Relaxed structures: Pb4SnSe5

The amount of In in Pb4SnSe5 was varied, by putting it in place of one Pb atom (site 1 of 2) in cells of 20 and 10 atoms. In each cell the atoms and the lattice relaxed.

In substituting for Pb (site 1 of 2) in Pb4SnSe5 (I4/mmm), 12.5% In, relaxed in PBEsol (VASP):
20
Lattice="-4.3108 4.3108 0 -4.229 -4.229 0 2.1145 2.1145 15.1608" pbc="T T T"
Pb -2.114 -2.114 2.992
Se -4.27 0.041 2.964
Se 0 0 3.008
Pb -2.155 2.155 3.022
Pb -4.27 0.041 6.037
Se -2.114 -2.114 6.066
Pb 0 0 6.071
Se -2.155 2.155 6.071
Pb -2.114 -2.114 9.133
Se -4.27 0.041 9.084
Pb -2.155 2.155 9.123
Se 0 0 9.214
Pb -4.27 0.041 12.135
In 0 0 12.149
Se -2.114 -2.114 12.194
Se -2.155 2.155 12.173
Sn -2.114 -2.114 15.118
Se 0 0 15.081
Sn -2.155 2.155 15.138
Se -4.27 0.041 15.156

In substituting for Pb (site 1 of 2) in Pb4SnSe5 (I4/mmm), 25% In, relaxed in PBEsol (VASP):
10
Lattice="0 -4.2562 0 -4.2562 0 0 2.1281 -2.1281 -15.0619" pbc="T T T"
Pb 0 -4.256 -12.097
Se -2.128 -2.128 -12.082
Se 0 -4.256 -9.047
Pb -2.128 -2.128 -9.028
Pb 0 -4.256 -6.005
Se -2.128 -2.128 -5.915
Se 0 -4.256 -2.962
In -2.128 -2.128 -3.002
Se -2.128 -2.128 -0.084
Sn 0 -4.256 -0.026
